Crystal record: Mo3W3Ir4Ni2 (Imm2)

This crystal was built from Mo3Ru2Ni (P-6m2; itself made from Ru by substitution) by replacing Ru by Ir, then replacing 50% of the Mo by W in an ordered pattern.

Our DFT code relaxed the cell in r2SCAN, with our DFT code's soft PAW datasets, plane waves to 500 eV, Gaussian smearing of 0.1 eV. That geometry also served for the hybrid HSE06 (our DFT code). A copy was also relaxed with PBEsol (our DFT code).

Computing times, on virtual CPUs of a shared AMD EPYC server
Method | k-points | One run
r2SCAN (our DFT code) | 11×11×11 | 3.3 min on 4 CPUs
r2SCAN (VASP) | 11×11×11 | not given
PBEsol (our DFT code) | 11×11×11 | 3.2 min on 8 CPUs
r2SCAN+rVV10 (our DFT code) | 11×11×11 | 3.1 min on 2 CPUs
HSE06 (our DFT code) | 10×10×10 | 2.9 min on 16 CPUs
One run is the wall time to compute the 12-atom cell from scratch, at fixed geometry with those k-points, plus any analysis of its bands, orbitals and charges, which differs between methods.

The properties listed below are for a state with no moment on Ni. HSE06 tends to make a metal's bands too wide and its moments too large, so a GGA is often nearer to measurement. The density of states is a broadened average over interpolated bands, and can be 20% or more from the value at the Fermi level itself.

The crystal is orthorhombic (Imm2). Its primitive cell in fractional coordinates:
a, b, c = 2.749, 4.776, 13.414 Å; α, β, γ = 100.25°, 95.88°, 90°
Ni 0.0003 0.6661 0.0006
Ni 0.4997 0.1655 0.9994
W 0.9207 0.255 0.8413
W 0.5793 0.9136 0.1587
W 0.25 0.5842 0.5
Mo 0.4204 0.7529 0.8408
Mo 0.0796 0.4121 0.1592
Mo 0.75 0.0823 0.5
Ir 0.1645 0.8316 0.329
Ir 0.6649 0.332 0.3299
Ir 0.3355 0.0026 0.671
Ir 0.8351 0.5021 0.6701

At 0 K, the machine-learned potential MACE-MPA-0 finds no imaginary vibration in a supercell of 48 atoms.

Property | r2SCAN | HSE06 | PBEsol
Formation energy (eV/atom) | −0.022 | n/a | −0.064
Volume per atom (Å³) | 14.36 | n/a | 14.18
Density of states within 0.4 eV of E_F (states/eV per atom) | 0.75 | 0.60 | 0.78

It has no band gap in r2SCAN, and the states at the Fermi level are mainly Mo d, W d and Ir d. It has none in HSE06 either.